Crystal record: Sr4SeO3 (Pm-3m)

This crystal was modelled from SrO (Fm-3m) by replacing 25% of the O by Se in an ordered pattern.

VASP relaxed the cell in PBEsol, with PBE PAW potentials (O, Se, Sr_sv), a 520 eV cutoff, Gaussian smearing of 0.02 eV. That geometry also served for the hybrid HSE06@PBE (GPAW). A copy was also relaxed with the machine-learned potential PET-OMAD-S and PBE (Quantum ESPRESSO).

Computing times, on virtual CPUs of a shared server
Method | k-points | One run
PBEsol (VASP) | 5×5×5 | not given
PBE (Quantum ESPRESSO) | 5×5×5 | 2.3 min on 1 CPU
HSE06@PBE (GPAW) | 3×3×3 | not given
PET-OMAD-S | n/a | under 1 s on 1 CPU
One run is the wall time to compute the 8-atom cell from scratch, at fixed geometry with those k-points, plus any analysis of its bands, orbitals and charges, which differs between methods.

A machine-learned potential finds that this structure, once disturbed, distorts and gains at least 142 meV per atom.

Property | Method and value
Band gap (eV) | PBEsol gives 2.44, HSE06@PBE gives 4.08, PBE gives 2.59
Formation energy (eV/atom) | PBEsol gives −2.311, PBE gives −2.252
Volume per atom (Å³) | PBEsol gives 20.89, PET-OMAD-S gives 20.78, PBE gives 21.71
Bulk modulus (GPa) | PBEsol gives 68, PET-OMAD-S gives 64, PBE gives 62
Harmonic-mean electron mass (m_e) | PBEsol gives 0.449, PBE gives 0.478
Harmonic-mean hole mass (m_e) | PBEsol gives 0.64, PBE gives 0.77
Long-wavelength refractive index | PBEsol gives 2.13
Shear modulus (GPa) | PBEsol gives 46, PET-OMAD-S gives 45, PBE gives 43
Debye temperature from elasticity (K) | PBEsol gives 372, PET-OMAD-S gives 367, PBE gives 361

In PBEsol the gap is direct in this ordered cell; the valence edge is mainly O p; the conduction edge is mainly Sr d.

At 0 K, PBEsol finds it unstable, with imaginary vibration at the zone centre (down to 84i cm⁻¹).

Cubic, Pm-3m (No. 221), with a = 5.508 Å
Se 1a (0, 0, 0)
O 3c (0, 1/2, 1/2)
Sr 1b (1/2, 1/2, 1/2), 3d (0, 0, 1/2)